Computed properties of CdMgCl4 (I-4)

CdMgCl4 was built from CdZnCl4 (I-4; itself made from ZnCl2 by substitution) by replacing Zn by Mg.

How was it computed?
The geometry is from PBEsol (GPAW, 600 eV cutoff) under symmetry constraints. Single-point runs followed with the hybrid HSE06@PBE (GPAW). Values from the machine-learned potential MACE-MPA-0 follow a separate relaxation.

Computing times, on virtual CPUs of a shared server
Method | k-points | One run
PBEsol (GPAW) | 9×9×9 | 4.4 min on 8 CPUs
HSE06@PBE (GPAW) | 5×5×5 | 8.3 min on 4 CPUs
MACE-MPA-0 | n/a | under 1 s on 1 CPU
One run is the wall time to compute the 6-atom cell from scratch, at fixed geometry with those k-points, plus any analysis of its bands, orbitals and charges, which differs between methods.

Where are the atoms?
{"space_group": "I-4 (No. 82)", "abc_angstrom": [5.636, 5.636, 11.014], "angles": [90, 90, 90], "sites": [["Cl", "8g", 0.2608, 0.2548, 0.3786], ["Mg", "2a", 0, 0, 0], ["Cd", "2c", 0, 0.5, 0.25]]}

Mg has 4 Cl at 2.35 Å; Cd has 4 Cl at 2.47 Å.

What does the calculation predict?
Band gap (eV): PBEsol gives 3.98, HSE06@PBE gives 5.46
Formation energy (eV/atom): PBEsol gives −1.441, MACE-MPA-0 gives −1.552
Volume per atom (Å³): PBEsol gives 29.16, MACE-MPA-0 gives 34.67
Bulk modulus (GPa): MACE-MPA-0 gives 5

In PBEsol the gap is direct; the valence edge is mainly Cl p; the conduction edge is mainly Cd s, Cl s and Cl p.

What is known of its stability?
At 0 K, MACE-MPA-0 finds no imaginary vibration in a supercell of 48 atoms.